Crystal record: TaVNi6 (Cmmm)

TaVNi6 was modelled from TaNi3 (I4/mmm) by replacing 50% of the Ta by V in an ordered pattern.

Our DFT code relaxed the cell in r2SCAN, with our DFT code's soft PAW datasets, plane waves to 500 eV, Gaussian smearing of 0.1 eV. A copy was also relaxed with the hybrid HSE06 (our DFT code), PBEsol (our DFT code) and the machine-learned potential PET-OMat-S.

Computing times, on virtual CPUs of a shared AMD EPYC server
Method | k-points | One run
r2SCAN (our DFT code) | 9×9×8 | 82 s on 1 CPU
r2SCAN (VASP) | 9×9×8 | not given
PBEsol (our DFT code) | 9×9×8 | 50 s on 1 CPU
SCAN (VASP) | 9×9×8 | not given
SCAN+rVV10 (VASP) | 9×9×8 | not given
HISS (our DFT code) | 7×7×7 | 81 s on 6 CPUs
HSE06 (our DFT code) | 7×7×7 | 75 s on 6 CPUs
PET-OMat-S | n/a | under 1 s on 1 CPU
One run is the wall time to compute the 8-atom cell from scratch, at fixed geometry with those k-points, plus any analysis of its bands, orbitals and charges, which differs between methods.

The properties listed below are for a state with no moment on Ni. HSE06 tends to make a metal's bands too wide and its moments too large, so a GGA is often nearer to measurement. The density of states is a broadened average over interpolated bands, and can be 20% or more from the value at the Fermi level itself.

data_TaVNi6
_symmetry_space_group_name_H-M 'Cmmm'
_symmetry_Int_Tables_number 65
_cell_length_a 5.02
_cell_length_b 7.263
_cell_length_c 5.027
_cell_angle_alpha 90
_cell_angle_beta 90
_cell_angle_gamma 90
loop_
_atom_site_label
_atom_site_fract_x
_atom_site_fract_y
_atom_site_fract_z
Ni1 0 0.5 0
Ni2 0 0 0.5
Ni3 0.25 0.25 0.243
V1 0 0 0
Ta1 0 0.5 0.5

At 0 K, r2SCAN finds no imaginary vibration at the zone centre. Its r2SCAN energy of mixing from TaNi3 and VNi3 in the I4/mmm structure is +13 meV/atom.

Property | r2SCAN | HSE06 | PBEsol | PET-OMat-S
Formation energy (eV/atom) | −0.269 | −0.205 | −0.316 | −0.280
Volume per atom (Å³) | 11.46 | 11.38 | 11.36 | 11.76
Bulk modulus (GPa) | n/a | 240 | 243 | 209
Density of states within 0.4 eV of E_F (states/eV per atom) | 0.62 | 0.35 | 0.66 | n/a
Shear modulus (GPa) | n/a | 104 | 109 | 90
Debye temperature from elasticity (K) | n/a | 463 | 473 | 433

It has no band gap in r2SCAN, and the states at the Fermi level are mainly Ni d and V d. It has none in HISS or HSE06 either.